Computed properties of Au10ZnAg (C2/m)

This crystal was modelled from Au5Ag (Cmmm) by replacing 50% of the Ag by Zn in an ordered pattern.

The DFT code relaxed the cell in r2SCAN, with the DFT code's soft PAW datasets, plane waves to 500 eV, Gaussian smearing of 0.1 eV. A copy was also relaxed with PBEsol and the machine-learned potential PET-MAD-S 1.6.

Computing times, on virtual CPUs of a shared Intel Xeon server
Method | k-points | One run
r2SCAN | 6×6×6 | 2 min on 2 CPUs
PBEsol | 6×6×6 | 3.1 min on 1 CPU
r2SCAN+D3(BJ) | 6×6×6 | 2 min on 1 CPU
HSE03 | 6×6×6 | 1.8 min on 12 CPUs
HSE06 | 6×6×6 | 1.9 min on 12 CPUs
PET-MAD-S 1.6 | n/a | under 1 s on 1 CPU
One run is the wall time to compute the 12-atom cell from scratch, at fixed geometry with those k-points, plus any analysis of its bands, orbitals and charges, which differs between methods.

The density of states is a broadened average over interpolated bands, and can be 20% or more from the value at the Fermi level itself.

Property | Method and value
Formation energy (eV/atom) | r2SCAN gives −0.067, PBEsol gives −0.064, PET-MAD-S 1.6 gives −0.051
Volume per atom (Å³) | r2SCAN gives 17.22, PBEsol gives 16.74, PET-MAD-S 1.6 gives 17.44
Bulk modulus (GPa) | PBEsol gives 165, PET-MAD-S 1.6 gives 113
Density of states within 0.4 eV of E_F (states/eV per atom) | r2SCAN gives 0.27, PBEsol gives 0.28

It has no band gap in r2SCAN. It has none in HSE03 or HSE06 either.

At 0 K, r2SCAN finds no imaginary vibration at the zone centre.

The crystal is monoclinic (C2/m). Its primitive cell in extended XYZ format, in Å:
12
Lattice="0.0113 4.0917 -4.1619 -0.0113 -4.0917 -4.1619 -6.0626 2.0283 0" pbc="T T T"
Zn 0 0 0
Ag 0 0 -4.162
Au 0.006 2.046 -2.081
Au -0.006 -2.046 -2.081
Au -1.953 -2.102 -4.162
Au -2.004 2.079 -4.162
Au -4.058 -0.051 -4.162
Au -4.11 4.13 -4.162
Au -4.055 2.036 -2.064
Au -4.055 2.036 -6.26
Au -2.008 -0.007 -6.26
Au -2.008 -0.007 -2.064